Relaxed structures: AgF3

In AgF3, one F atom in 24 was replaced by O or Cl. All runs used one cell of 32 atoms, in which the atoms and the lattice relaxed.

AgF3 (Im-3), relaxed in r2SCAN:
{"group": "Im-3", "cell": {"a": 8.122}, "sites": [["Ag", "8c", 0.25, 0.25, 0.25], ["F", "24g", 0, 0.2579, 0.2419]]}

O substituting for F in AgF3 (Im-3), 1 in 24, relaxed in r2SCAN:
32
Lattice="0 0 7.8241 -8.0575 -0.0022 0 -0.0022 -8.065 0" pbc="T T T"
O -2.471 -6.471 0
F -5.691 -6.397 0
F -5.69 -1.672 0
F -2.37 -1.677 0
F -8.04 -6.06 1.602
F -6.014 -3.994 1.631
F -2.028 -4.012 1.615
F -8.018 -1.995 1.622
Ag -2.013 -6.047 1.866
Ag -6.041 -6.047 1.952
Ag -6.039 -2.014 1.956
Ag -2.01 -2.013 1.952
F -1.978 -0.008 2.242
F -4.036 -6.02 2.257
F -4.06 -2.037 2.288
F -6.068 -0.034 2.279
F -1.709 -5.756 3.912
F -6.383 -5.711 3.912
F -6.393 -2.361 3.912
F -1.665 -2.342 3.912
F -4.06 -2.037 5.537
F -6.068 -0.034 5.545
F -4.036 -6.02 5.567
F -1.978 -0.008 5.582
Ag -6.041 -6.047 5.872
Ag -6.039 -2.014 5.868
Ag -2.01 -2.013 5.872
Ag -2.013 -6.047 5.958
F -8.04 -6.06 6.223
F -6.014 -3.994 6.194
F -2.028 -4.012 6.209
F -8.018 -1.995 6.202

O substituting for F in AgF3 (Im-3), 1 in 24, relaxed in PBEsol:
32
Lattice="0 0 7.814 -8.0446 -0.0025 0 -0.0025 -8.0526 0" pbc="T T T"
O -2.461 -6.455 0
F -5.659 -6.389 0
F -5.677 -1.668 0
F -2.371 -1.652 0
F -8.026 -6.053 1.596
F -6.006 -4.004 1.625
F -2.027 -4.006 1.61
F -8.02 -1.993 1.614
Ag -6.032 -6.038 1.95
Ag -2.012 -6.04 1.867
Ag -2.007 -2.011 1.95
Ag -6.03 -2.012 1.954
F -4.033 -6.009 2.275
F -4.04 -2.033 2.29
F -6.058 -0.02 2.279
F -1.973 -0.011 2.26
F -6.394 -5.699 3.907
F -1.703 -5.744 3.907
F -6.389 -2.36 3.907
F -1.657 -2.359 3.907
F -4.033 -6.009 5.539
F -4.04 -2.033 5.524
F -6.058 -0.02 5.535
F -1.973 -0.011 5.554
Ag -6.032 -6.038 5.864
Ag -2.012 -6.04 5.947
Ag -6.03 -2.012 5.86
Ag -2.007 -2.011 5.864
F -8.026 -6.053 6.218
F -6.006 -4.004 6.189
F -2.027 -4.006 6.204
F -8.02 -1.993 6.2

Cl substituting for F in AgF3 (Im-3), 1 in 24, relaxed in r2SCAN:
32
Lattice="0 0 8.126 -8.089 0.0724 0 0.0723 -8.1105 0" pbc="T T T"
Cl -2.579 -6.732 0
F -5.736 -5.997 0
F -6.158 -1.978 0
F -1.87 -1.737 0
F -8.013 -6.003 1.74
F -2.035 -3.982 1.73
F -4.023 -1.922 1.9
F -6.008 -8.044 2.011
Ag -6.014 -6.015 2.041
Ag -6.038 -1.961 2.032
Ag -1.992 -2.012 2.041
Ag -1.959 -6.053 2.129
F -5.997 -3.987 2.052
F -8.05 -2.003 2.163
F -4.019 -6.029 2.43
F -1.952 -0.045 2.426
F -6.325 -6.034 4.063
F -1.538 -5.605 4.063
F -2.12 -2.326 4.063
F -5.915 -1.942 4.063
F -4.019 -6.029 5.696
F -1.952 -0.045 5.7
Ag -1.959 -6.053 5.997
F -8.05 -2.003 5.963
F -6.008 -8.044 6.115
Ag -6.014 -6.015 6.085
F -5.997 -3.987 6.074
Ag -6.038 -1.961 6.094
Ag -1.992 -2.012 6.085
F -4.023 -1.922 6.226
F -8.013 -6.003 6.385
F -2.035 -3.982 6.396

Cl substituting for F in AgF3 (Im-3), 1 in 24, relaxed in PBEsol:
32
Lattice="0 0 8.1097 -8.0861 0.0517 0 0.0517 -8.0947 0" pbc="T T T"
Cl -2.656 -6.632 0
F -5.724 -6.049 0
F -6.141 -1.953 0
F -1.898 -1.725 0
F -8.016 -6.007 1.71
F -2.047 -4.001 1.742
F -4.021 -1.92 1.918
F -6.037 -8.051 2.048
Ag -6.027 -6.024 2.036
F -5.993 -3.999 2.005
Ag -6.042 -1.978 2.028
Ag -1.997 -2.01 2.035
Ag -1.968 -6.046 2.12
F -8.06 -2.03 2.133
F -4.04 -6.047 2.431
F -1.948 -0.023 2.398
F -6.357 -6.002 4.055
F -1.516 -5.634 4.055
F -2.101 -2.314 4.055
F -5.937 -2 4.055
F -4.04 -6.047 5.679
F -1.948 -0.023 5.711
Ag -1.968 -6.046 5.989
F -8.06 -2.03 5.977
F -6.037 -8.051 6.061
Ag -6.027 -6.024 6.074
F -5.993 -3.999 6.105
Ag -6.042 -1.978 6.082
Ag -1.997 -2.01 6.074
F -4.021 -1.92 6.191
F -8.016 -6.007 6.399
F -2.047 -4.001 6.368
